Crystal record: Nb2Co8NiGa (P3m1)

Nb2Co8NiGa was built from Nb2Co8NiAl (P3m1; itself made from NbCo4Al by substitution) by replacing Al by Ga.

Method
Structure relaxed by PBEsol in the program VASP. Also run on that structure: r2SCAN (VASP) and TM (VASP). Relaxed separately: the machine-learned potential SevenNet-0.

Computing times, on virtual CPUs of a shared Intel Xeon server
Method | k-points | One run
PBEsol (VASP) | 7×7×4 | not given
r2SCAN (VASP) | 7×7×4 | not given
TM (VASP) | 7×7×4 | not given
SevenNet-0 | n/a | under 1 s on 1 CPU
PBEsol+DMFT (w2dynamics) | 10×10×6 | 32 min on 16 CPUs
One run is the wall time to compute the 12-atom cell from scratch, at fixed geometry with those k-points, plus any analysis of its bands, orbitals and charges, which differs between methods. DMFT's k-points and times are for primitive cells, which can have fewer atoms, and one run covers its bands and all the iterations of its loop.

TM is Tao and Mo's meta-GGA, which comes from an expansion of the density matrix. The density of states is a broadened average over interpolated bands, and can be 20% or more from the value at the Fermi level itself. The spins were started parallel, and another order may lie lower.

Structure
The crystal is trigonal, P3m1 (No. 156), with a = 4.641 Å, c = 7.477 Å. Its sites are Ga 1c (2/3, 1/3, 0.543); Co 1b (1/3, 2/3, 0.501), 1b (1/3, 2/3, 0.000), 3d (0.5027, 0.0054, 0.251), 3d (0.1628, 0.3255, 0.749); Ni 1a (0, 0, 0.447); Nb 1c (2/3, 1/3, 0.916), 1a (0, 0, 0.093).

Properties
Property | Method and value
Formation energy (eV/atom) | PBEsol gives −0.104, SevenNet-0 gives −0.088
Spin moment per atom (μB) | PBEsol gives 0.30, r2SCAN gives 0.94, TM gives 0.59
Volume per atom (Å³) | PBEsol gives 11.62, SevenNet-0 gives 12.31
Density of states within 0.4 eV of E_F (states/eV per atom) | PBEsol gives 1.37, r2SCAN gives 1.04, TM gives 1.23

It has no band gap in PBEsol, and the states at the Fermi level are mainly Co d. PBEsol in the program GPAW has no result, as it didn't converge within the allowed steps. Dynamical mean-field theory (PBEsol+DMFT in w2dynamics; U = 7.3 eV and J = 0.88 eV on Co d; U = 3 eV and J = 0.48 eV on Nb d; U = 8.5 eV and J = 0.93 eV on Ni d) describes the paramagnet at 600 K. Such results depend on U and J. The paramagnet is a Fermi liquid. It has a mass enhancement of 1.6 and no large unscreened d moment.

Stability
At 0 K, SevenNet-0 finds it unstable, with imaginary vibration at the zone centre (down to 47i cm⁻¹).